Relaxed structures: AuBiCl4

Hydrostatic pressure was applied to AuBiCl4. The atoms and the lattice relaxed at each pressure.

AuBiCl4 (Cmmm), at 1.5 GPa, relaxed in PBE+D3(BJ):
{"group": "Cmmm", "cell": {"a": 8.736, "b": 9.411, "c": 3.987}, "sites": [["Au", "2c", 0, 0.5, 0.5], ["Bi", "2a", 0, 0, 0], ["Cl", "4g", 0.1926, 0.5, 0], ["Cl", "4j", 0, 0.2008, 0.5]]}

AuBiCl4 (Cmmm), at 3 GPa, relaxed in PBE+D3(BJ):
{"group": "Cmmm", "cell": {"a": 8.684, "b": 9.203, "c": 3.963}, "sites": [["Au", "2c", 0, 0.5, 0.5], ["Bi", "2a", 0, 0, 0], ["Cl", "4g", 0.1936, 0.5, 0], ["Cl", "4j", 0, 0.2049, 0.5]]}

AuBiCl4 (Cmmm), at 6 GPa, relaxed in PBE+D3(BJ):
{"group": "Cmmm", "cell": {"a": 8.592, "b": 8.962, "c": 3.91}, "sites": [["Au", "2c", 0, 0.5, 0.5], ["Bi", "2a", 0, 0, 0], ["Cl", "4g", 0.1949, 0.5, 0], ["Cl", "4j", 0, 0.2096, 0.5]]}
